Relaxed structures: Sc2AlN3

Films of Sc2AlN3 with (010) faces were cut to different thicknesses. Each has the bulk's composition, and bare surfaces. Indices refer to the conventional cell of the ordered crystal (C2/c). On the cubic axes of the simpler crystal in which Al and Sc aren't told apart, (010) is of the type {110}. The in-plane lattice was held at the bulk's, and all atoms relaxed.

Sc2AlN3 (C2/c), relaxed in PBEsol (VASP):
{"group": "C2/c", "cell": {"a": 5.309, "b": 9.282, "c": 5.316, "beta": 108.8}, "sites": [["Al", "4e", 0, 0.4215, 0.25], ["N", "4d", 0.25, 0.25, 0.5], ["N", "8f", 0.2347, 0.4214, 0.0023], ["Sc", "4e", 0, 0.0847, 0.25], ["Sc", "4e", 0, 0.2495, 0.75]]}

The (010) surface of Sc2AlN3 (C2/c), 4.6 Å film, relaxed in PBEsol (VASP):
12
Lattice="5.3156 0 0 -1.7112 5.0255 0 0 0 16.1828" pbc="T T F"
Sc 3.987 0 6.49
N 2.074 1.368 6.565
N -1.128 3.657 6.565
Al 0.473 2.513 6.836
Sc 1.329 0 8.091
N -0.428 1.256 8.091
Sc 3.131 2.513 8.092
N 1.374 3.769 8.091
Al 3.987 0 9.347
N 2.386 1.145 9.618
N 3.876 3.881 9.618
Sc 0.473 2.513 9.693

The (010) surface of Sc2AlN3 (C2/c), 9.3 Å film, relaxed in PBEsol (VASP):
24
Lattice="5.3156 0 0 -1.7112 5.0255 0 0 0 20.8236" pbc="T T F"
Sc 3.987 0 6.546
N 2.05 1.388 6.587
N -1.104 3.638 6.587
Al 0.473 2.513 6.874
Sc 1.329 0 7.992
N 4.837 1.19 8.019
Sc 3.131 2.513 7.978
N 1.425 3.835 8.019
Al 3.987 0 9.716
N 2.262 1.182 9.719
Sc 0.473 2.513 9.712
N 4.001 3.843 9.719
Al 1.329 0 11.108
N -0.396 1.182 11.105
Sc 3.131 2.513 11.112
N 1.343 3.843 11.105
Sc 3.987 0 12.832
N 2.18 1.19 12.805
Sc 0.473 2.513 12.846
N -1.233 3.835 12.805
Al 3.131 2.513 13.95
N 4.708 1.388 14.236
N 1.554 3.638 14.236
Sc 1.329 0 14.278

The (010) surface of Sc2AlN3 (C2/c), 13.9 Å film, relaxed in PBEsol (VASP):
36
Lattice="5.3156 0 0 -1.7112 5.0255 0 0 0 25.4644" pbc="T T F"
Sc 3.987 0 6.541
N 2.047 1.394 6.583
N -1.1 3.632 6.583
Al 0.473 2.513 6.863
Sc 1.329 0 7.995
N 4.835 1.188 8.029
Sc 3.131 2.513 7.996
N 1.427 3.837 8.029
Al 3.987 0 9.675
N 2.261 1.175 9.699
Sc 0.473 2.513 9.686
N 4.001 3.85 9.699
Al 1.329 0 11.117
N -0.388 1.189 11.129
N 1.334 3.836 11.129
Sc 3.131 2.513 11.176
Sc 3.987 0 12.718
N 2.23 1.256 12.732
Sc 0.473 2.513 12.746
N -1.283 3.769 12.732
Sc 1.329 0 14.288
N 4.848 1.324 14.336
Al 3.131 2.513 14.347
N 1.415 3.702 14.336
Sc 3.987 0 15.779
N 2.199 1.338 15.765
Al 0.473 2.513 15.79
N -1.252 3.688 15.765
N -0.375 1.324 17.435
N 1.321 3.701 17.435
Sc 1.329 0 17.468
Sc 3.131 2.513 17.47
Al 3.987 0 18.601
N 2.413 1.119 18.882
Sc 0.473 2.513 18.924
N 3.849 3.907 18.882
